Crystal record: ScMnFe2Co2 (Imm2)

This crystal was built from ScMnFe4 (F-43m) by replacing 50% of the Fe by Co in an ordered pattern.

r2SCAN: meta-GGA DFT, gave the structure
HSE06: hybrid DFT, relaxed for itself
PBEsol: plane-wave DFT, relaxed for itself

Computing times, on virtual CPUs of a shared AMD EPYC server
Method | k-points | One run
r2SCAN | 10×10×10 | 4.2 min on 1 CPU
PBEsol | 10×10×10 | 2.6 min on 1 CPU
r2SCAN+rVV10 | 10×10×10 | 81 s on 2 CPUs
HSE06 | 8×8×8 | 83 s on 12 CPUs
PBEsol+DMFT (w2dynamics) | 10×10×10 | not given
One run is the wall time to compute the 6-atom cell from scratch, at fixed geometry with those k-points, plus any analysis of its bands, orbitals and charges, which differs between methods. DMFT's k-points and times are for primitive cells, which can have fewer atoms, and one run covers its bands and all the iterations of its loop.

r2SCAN tends to overstate a metal's moments. The formation energy's elemental references include antiferromagnetic fcc Mn. HSE06 tends to make a metal's bands too wide and its moments too large, so a GGA is often nearer to measurement. The density of states is a broadened average over interpolated bands, and can be 20% or more from the value at the Fermi level itself. Bulk ScMnFe2Co2 was computed with parallel spins. At its relaxed geometry under PBEsol, one antiparallel start ends about 75 meV per magnetic atom higher, and no other order was tried.

The crystal is orthorhombic (Imm2). Its primitive cell in fractional coordinates:
a, b, c = 4.838, 4.838, 4.826 Å; α, β, γ = 60.08°, 60.08°, 60.98°
Sc 0.0016 0.0016 0.9984
Mn 0.7484 0.7484 0.7516
Fe 0.3754 0.8732 0.3757
Fe 0.8732 0.3754 0.3757
Co 0.3757 0.3757 0.8741
Co 0.3757 0.3757 0.3744

Property | r2SCAN | HSE06 | PBEsol
Formation energy (eV/atom) | −0.236 | −0.241 | −0.119
Spin moment per atom (μB) | 1.93 | 2.08 | 1.66
Volume per atom (Å³) | 13.43 | 14.36 | 12.57
Bulk modulus (GPa) | n/a | n/a | 144
Density of states within 0.4 eV of E_F (states/eV per atom) | 0.44 | 0.43 | 0.96
Shear modulus (GPa) | n/a | n/a | 74

It has no band gap in r2SCAN. It has none in HSE06 either. The hybrid HSE12s in a DFT program has no result, as it relaxes the crystal to another structure. Dynamical mean-field theory (PBEsol+DMFT in w2dynamics; U = 7.3 eV and J = 0.88 eV on Co d; U = 6.6 eV and J = 0.82 eV on Fe d; U = 6 eV and J = 0.76 eV on Mn d) describes the paramagnet at 600 K. Such results depend on U and J. The paramagnet is a metal whose carriers scatter off the localised d electrons of Mn, so no mass enhancement is given. It has unscreened d moments of up to 3.7 μB.

At 0 K, r2SCAN finds no imaginary vibration at the zone centre. Its r2SCAN energy of mixing from ScMnFe4 and ScMnCo4 in the F-43m structure is −90 meV/atom.